Fe7Ni (Fm-3m)

Fe7Ni was derived from Fe (Fm-3m) by replacing 12.5% of the Fe by Co in an ordered pattern, then replacing Co by Ni.

How was it computed?
Our DFT code relaxed the cell in r2SCAN, with our DFT code's soft PAW datasets, plane waves to 500 eV, Gaussian smearing of 0.1 eV. A copy was also relaxed with the hybrid HSE06 (our DFT code) and the machine-learned potential SevenNet-l3i5.

Computing times, on virtual CPUs of a shared Intel Xeon server
Method | k-points | One run
r2SCAN (our DFT code) | 9×9×9 | 2.8 min on 1 CPU
r2SCAN (GPAW) | 9×9×9 | not given
OFR2 (VASP) | 9×9×9 | not given
r2SCAN+rVV10 (our DFT code) | 9×9×9 | 79 s on 1 CPU
HSE06 (our DFT code) | 7×7×7 | 1.7 min on 12 CPUs
HSE12s (our DFT code) | 7×7×7 | 5.8 min on 12 CPUs
SevenNet-l3i5 | n/a | 1.4 s on 1 CPU
PBEsol+DMFT (w2dynamics) | 14×14×14 | not given
One run is the wall time to compute the 8-atom cell from scratch, at fixed geometry with those k-points, plus any analysis of its bands, orbitals and charges, which differs between methods. DMFT's k-points and times are for primitive cells, which can have fewer atoms, and one run covers its bands and all the iterations of its loop.

r2SCAN tends to overstate a metal's moments. HSE06 tends to make a metal's bands too wide and its moments too large, so a GGA is often nearer to measurement. Bulk Fe7Ni was computed with parallel spins. At its relaxed geometry under PBEsol, the lower of two antiparallel starts ends about 20 meV per magnetic atom lower, so the moment, gap and stability given are not the ground state's. That test may not hold for r2SCAN, which finds much larger moments.

Where are the atoms?
data_Fe7Ni
_symmetry_space_group_name_H-M 'Fm-3m'
_symmetry_Int_Tables_number 225
_cell_length_a 7.248
_cell_length_b 7.248
_cell_length_c 7.248
_cell_angle_alpha 90
_cell_angle_beta 90
_cell_angle_gamma 90
loop_
_atom_site_label
_atom_site_fract_x
_atom_site_fract_y
_atom_site_fract_z
Ni1 0 0 0
Fe1 0 0.25 0.25
Fe2 0 0 0.5

What does the calculation predict?
Formation energy (eV/atom): r2SCAN gives 0.073, HSE06 gives 0.032, SevenNet-l3i5 gives 0.008
Spin moment per atom (μB): r2SCAN gives 2.55, HSE06 gives 2.78
Volume per atom (Å³): r2SCAN gives 11.90, HSE06 gives 12.50, SevenNet-l3i5 gives 11.61
Bulk modulus (GPa): SevenNet-l3i5 gives 154

It has no band gap in r2SCAN, and the states at the Fermi level are mainly Fe d. It has none in HSE06 or HSE12s either. Dynamical mean-field theory (PBEsol+DMFT in w2dynamics; U = 6.6 eV and J = 0.82 eV on Fe d; U = 8.5 eV and J = 0.93 eV on Ni d) describes the paramagnet at 600 K. Such results depend on U and J. The paramagnet is a metal whose quasiparticles are damped, so its mass enhancement is rough. It has a mass enhancement of 4.2 and unscreened d moments of up to 1.8 μB.

What is known of its stability?
At 0 K, SevenNet-l3i5 finds it unstable, with imaginary vibration in a supercell of 64 atoms (down to 33i cm⁻¹). In r2SCAN it is unstable against its elements.